Crystal record: NiGaSn2O6 (R3)

This crystal was derived from NiGaPb2O6 (R3) by replacing Pb by Sn.

How was it computed?
Structure relaxed by r2SCAN in the program VASP. Relaxed separately: PBEsol (VASP) and the machine-learned potential CHGNet 0.3.0.

Computing times, on virtual CPUs of a shared Intel Xeon server
Method | k-points | One run
r2SCAN (VASP) | 7×7×7 | not given
PBEsol (VASP) | 7×7×7 | not given
TM (VASP) | 7×7×7 | not given
CHGNet 0.3.0 | n/a | under 1 s on 1 CPU
PBEsol+DMFT (w2dynamics) | 8×8×8 | 9 min on 8 CPUs
One run is the wall time to compute the 10-atom cell from scratch, at fixed geometry with those k-points, plus any analysis of its bands, orbitals and charges, which differs between methods. DMFT's k-points and times are for primitive cells, which can have fewer atoms, and one run covers its bands and all the iterations of its loop.

A machine-learned potential finds that this structure, once disturbed, distorts and gains at least 10 meV per atom. r2SCAN tends to overstate a metal's moments. r2SCAN often misses the gap of magnetic compounds like this one. The spins were started parallel, and another order may lie lower.

What does the calculation predict?
Property | r2SCAN | PBEsol | CHGNet 0.3.0
Formation energy (eV/atom) | −1.615 | −1.465 | n/a
Spin moment per atom (μB) | 0.17 | 0.14 | n/a
Volume per atom (Å³) | 11.43 | 11.35 | 11.69
Bulk modulus (GPa) | n/a | n/a | 112

It has no band gap in r2SCAN, and the states at the Fermi level are mainly Ni d. The hybrid HSE06 in the program VASP has no result, as it failed a test of convergence. Dynamical mean-field theory (PBEsol+DMFT in w2dynamics; U = 8.9 eV and J = 0.93 eV on Ni d; a static U of 8 eV on O p) describes the paramagnet at 600 K. Such results depend on U and J, and some true Mott insulators stay metals. The paramagnet is a metal whose quasiparticles are damped, so its mass enhancement is rough. It has a mass enhancement of 1.0 and unscreened d moments of up to 1.9 μB.

What is known of its stability?
At 0 K, CHGNet 0.3.0 finds no imaginary vibration in a supercell of 80 atoms.

Where are the atoms?
data_NiGaSn2O6
_symmetry_space_group_name_H-M 'R3'
_symmetry_Int_Tables_number 146
_cell_length_a 5.285
_cell_length_b 5.285
_cell_length_c 14.176
_cell_angle_alpha 90
_cell_angle_beta 90
_cell_angle_gamma 120
loop_
_atom_site_label
_atom_site_fract_x
_atom_site_fract_y
_atom_site_fract_z
O1 0.33 0.3715 0.2801
O2 0.3173 0.0209 0.1087
Ni1 0 0 0.2168
Ga1 0 0 0.7138
Sn1 0 0 0.0068
Sn2 0 0 0.5046